Computed properties of InIrLi2 (I4/mmm)

InIrLi2 was derived from MgIrZn2 (I4/mmm) by replacing Zn by Li, then replacing Mg by In. Relaxed with r2SCAN (GPAW) in place of r2SCAN (VASP), this cell has proportions that differ by 2%, so its geometry is uncertain.

We optimised the atoms and lattice with plane-wave r2SCAN in VASP, keeping the symmetry. We then ran RPA@r2SCAN (VASP) on the result. For comparison we relaxed it with PBEsol (GPAW) and the machine-learned potential PET-OMat-S.

Computing times, on virtual CPUs of a shared Intel Xeon server
Method | k-points | One run
r2SCAN (VASP) | 13×13×13 | not given
r2SCAN (GPAW) | 13×13×13 | 2.8 min on 6 CPUs
PBEsol (GPAW) | 13×13×13 | 2.4 min on 2 CPUs
LAK (VASP) | 13×13×13 | not given
RPA@r2SCAN (VASP) | n/a | not given
PET-OMat-S | n/a | under 1 s on 1 CPU
One run is the wall time to compute the 4-atom cell from scratch, at fixed geometry with those k-points, plus any analysis of its bands, orbitals and charges, which differs between methods. The RPA's time for a cell covers about twenty starts of its program, on the primitive cell and several k-meshes, which count as one run.

In a related crystal, the density of states at E_F and mean Fermi velocity still moved on a denser k-mesh. The RPA's numerical error is about 5 meV per atom in a crystal with a clear gap and 15 in one without, or at times three times that, so it doesn't resolve smaller differences. The Fermi velocity is from interpolated bands, which at times puts it 10 to 20% too low. The density of states is a broadened average over interpolated bands, and can be 20% or more from the value at the Fermi level itself.

The crystal is tetragonal (I4/mmm). Its primitive cell in fractional coordinates:
a, b, c = 4.837, 4.837, 4.837 Å; α, β, γ = 132.54°, 132.54°, 69.37°
In 0 0 0
Li 0.75 0.25 0.5
Li 0.25 0.75 0.5
Ir 0.5 0.5 0

Property | r2SCAN | PBEsol | RPA@r2SCAN | PET-OMat-S
Formation energy (eV/atom) | −0.262 | −0.166 | −0.188 | −0.203
Volume per atom (Å³) | 15.07 | 15.03 | n/a | 15.68
Bulk modulus (GPa) | n/a | n/a | n/a | 70
Density of states at E_F (states/eV per atom) | 0.34 | 0.38 | n/a | n/a
Mean Fermi velocity (10⁵ m/s) | 7.8 | 7.2 | n/a | n/a

It has no band gap in r2SCAN, and the states at the Fermi level are mainly Ir d.

At 0 K, PET-OMat-S finds it unstable, with imaginary vibration in a supercell of 32 atoms (down to 39i cm⁻¹).